Relaxed structures: HfTi3O8

One point defect at a time was put into HfTi3O8: O vacancy (site 3 of 4); Hf vacancy. The perfect cell has 48 atoms. Its lattice was held, and the atoms relaxed.

A neutral O vacancy (site 3 of 4) in HfTi3O8 (P-4m2), 48-atom cell, spin-polarized, relaxed in PBEsol (VASP):
{"group": "Imm2", "cell": {"a": 7.653, "b": 7.653, "c": 19.585}, "sites": [["Hf", "4d", 0, 0.2476, 0.7504], ["Hf", "4d", 0, 0.2496, 0.2488], ["O", "2a", 0, 0, 0.2744], ["O", "2a", 0, 0, 0.4776], ["O", "2a", 0, 0, 0.7815], ["O", "2a", 0, 0, 0.9828], ["O", "2b", 0, 0.5, 0.4838], ["O", "2b", 0, 0.5, 0.7769], ["O", "2b", 0, 0.5, 0.9794], ["O", "4c", 0.2463, 0, 0.5993], ["O", "4c", 0.2475, 0, 0.1024], ["O", "4c", 0.2476, 0, 0.3969], ["O", "4c", 0.2496, 0, 0.9011], ["O", "4d", 0, 0.2496, 0.1406], ["O", "4d", 0, 0.2508, 0.86], ["O", "4d", 0, 0.2566, 0.6415], ["O", "4d", 0, 0.2622, 0.3543], ["O", "8e", 0.2484, 0.2766, 0.2222], ["O", "8e", 0.2494, 0.2494, 0.5196], ["Ti", "2a", 0, 0, 0.3793], ["Ti", "2a", 0, 0, 0.8814], ["Ti", "2b", 0, 0.5, 0.388], ["Ti", "2b", 0, 0.5, 0.8802], ["Ti", "4c", 0.2458, 0, 0.0019], ["Ti", "4c", 0.2496, 0.5, 0.9991], ["Ti", "8e", 0.249, 0.2485, 0.6189]]}

A neutral Hf vacancy in HfTi3O8 (P-4m2), 48-atom cell, spin-polarized, relaxed in PBEsol (VASP):
{"group": "I-4m2", "cell": {"a": 7.653, "c": 19.585}, "sites": [["Hf", "2b", 0, 0, 0.5], ["Hf", "4f", 0, 0.5, 0.503], ["O", "4e", 0, 0, 0.1377], ["O", "4e", 0, 0, 0.3899], ["O", "4f", 0, 0.5, 0.1094], ["O", "4f", 0, 0.5, 0.613], ["O", "8i", 0, 0.2464, 0.9676], ["O", "8i", 0, 0.2482, 0.2701], ["O", "8i", 0, 0.2509, 0.4714], ["O", "8i", 0, 0.2565, 0.7639], ["O", "16j", 0.2435, 0.2489, 0.1485], ["Ti", "8h", 0.2477, 0.2523, 0.75], ["Ti", "8i", 0, 0.25, 0.8771], ["Ti", "8i", 0, 0.2525, 0.3699]]}
